Tetragonal TaVCrRu from first principles

This crystal was derived from TaVMoRu (P4mm) by replacing Mo by Cr.

How was it computed?
The geometry is from r2SCAN (our DFT code, 500 eV cutoff) under symmetry constraints. Values from the hybrid HSE06 (our DFT code) and PBEsol (our DFT code) follow a separate relaxation.

Computing times, on virtual CPUs of a shared Intel Xeon server
Method | k-points | One run
r2SCAN (our DFT code) | 12×12×6 | 63 s on 1 CPU
PBEsol (our DFT code) | 12×12×6 | 48 s on 1 CPU
r2SCAN (our DFT code, second run) | 12×12×6 | 52 s on 1 CPU
mBEEF (VASP) | 12×12×6 | not given
HSE06 (our DFT code) | 10×10×5 | 2.8 min on 2 CPUs
HSEsol (our DFT code) | 10×10×5 | 2.4 min on 2 CPUs
RPA@r2SCAN (VASP) | n/a | not given
One run is the wall time to compute the 4-atom cell from scratch, at fixed geometry with those k-points, plus any analysis of its bands, orbitals and charges, which differs between methods. The RPA's time for a cell covers about twenty starts of its program, on the primitive cell and several k-meshes, which count as one run.

The properties listed below are for a state with no moment on Cr. HSE06 tends to make a metal's bands too wide and its moments too large, so a GGA is often nearer to measurement. The density of states is a broadened average over interpolated bands, and can be 20% or more from the value at the Fermi level itself.

Where are the atoms?
The crystal is tetragonal (P4mm). Its primitive cell in JSON:
{"lattice_angstrom": [[0.0, 0.0, 3.028], [-3.028, 0.0, 0.0], [0.0, -6.0932, 0.0]], "species": ["V", "Cr", "Ru", "Ta"], "fractional": [[0.0, 0.0, 0.4897], [0.5, 0.5, 0.2646], [0.5, 0.5, 0.7414], [0.0, 0.0, 0.0103]]}

What does the calculation predict?
Property | r2SCAN | HSE06 | PBEsol
Formation energy (eV/atom) | −0.236 | −0.167 | −0.240
Volume per atom (Å³) | 13.97 | 13.82 | 13.72
Bulk modulus (GPa) | n/a | 266 | 258
Density of states at E_F (states/eV per atom) | 0.35 | 0.22 | 0.47
Shear modulus (GPa) | n/a | 128 | 101
Debye temperature from elasticity (K) | n/a | 460 | 411

It has no band gap in r2SCAN. It has none in HSE06 or HSEsol either.

What is known of its stability?
At 0 K, r2SCAN finds no imaginary vibration at the zone centre. The RPA's numerical error is about 5 meV per atom in a crystal with a clear gap and 15 in one without, or at times three times that, so it doesn't resolve smaller differences. Its formation energies count from magnetic elements whose own energies can be 0.1 to 0.2 eV per atom off. In RPA@r2SCAN (VASP), at the r2SCAN geometry, this crystal's formation energy from the elements is −0.271 eV/atom.